Crystal record: BAl4Sb5 (Cm)

BAl4Sb5 was derived from GaAl4Sb5 (Cm; itself made from AlSb by substitution) by replacing Ga by B.

The geometry is from r2SCAN (our DFT code, 500 eV cutoff) under symmetry constraints. Values from the hybrid HSE06 (our DFT code) and PBEsol (our DFT code) follow a separate relaxation.

Computing times, on virtual CPUs of a shared AMD EPYC server
Method | k-points | One run
r2SCAN (our DFT code) | 6×6×6 | 2.7 min on 1 CPU
PBEsol (our DFT code) | 6×6×6 | 2.2 min on 1 CPU
OFR2 (VASP) | 6×6×6 | not given
r2SCAN+rVV10+SOC (our DFT code) | 6×6×6 | 1.9 min on 4 CPUs
DD-RSH-CAM (VASP) | 3×3×3 | not given
HSE06 (our DFT code) | 4×4×4 | 1.9 min on 2 CPUs
One run is the wall time to compute the 10-atom cell from scratch, at fixed geometry with those k-points, plus any analysis of its bands, orbitals and charges, which differs between methods. One run of DD-RSH-CAM (VASP) leaves out the run for its permittivity. Semilocal runs correct the energies, forces and stresses of HSE06 (our DFT code) for a coarse k-mesh, and a single run's time leaves them out.

Spin-orbit coupling is left out of the properties listed below, though the crystal holds Sb. The hardness isn't simulated, but is estimated as 0.151 times the shear modulus, by Teter's empirical rule. In tests on known covalent crystals, that was typically within 20% of the measured hardness, and at times 50% off. It leaves out the hardening of real samples by alloying, dopants and other defects. The HSE06 k-mesh is coarse, which can put its gap about 0.05 eV off.

Band gap (eV): r2SCAN gives 0.58, HSE06 gives 0.95, PBEsol gives 0.31
Formation energy (eV/atom): r2SCAN gives −0.067, HSE06 gives −0.081, PBEsol gives 0.056
Volume per atom (Å³): r2SCAN gives 27.00, HSE06 gives 26.79, PBEsol gives 26.64
Bulk modulus (GPa): HSE06 gives 62, PBEsol gives 60
Vickers hardness estimate (GPa): HSE06 gives 5.7, PBEsol gives 5.0

In r2SCAN the gap is indirect; the valence edge is mainly Sb p.

At 0 K, r2SCAN finds no imaginary vibration at the zone centre.

The crystal is monoclinic, Cm (No. 8), with a = 14.047 Å, b = 4.222 Å, c = 10.416 Å, β = 119.1°. Its sites are Al 2a (0.9933, 0, 0.9839), 2a (0.1956, 0, 0.7931), 2a (0.6067, 0, 0.4070), 2a (0.8027, 0, 0.2152); B 2a (0.3998, 0, 0.5965); Sb 2a (0.7956, 0, 0.9554), 2a (0.9837, 0, 0.7200), 2a (0.2223, 0, 0.5554), 2a (0.4059, 0, 0.3791), 2a (0.5945, 0, 0.1443).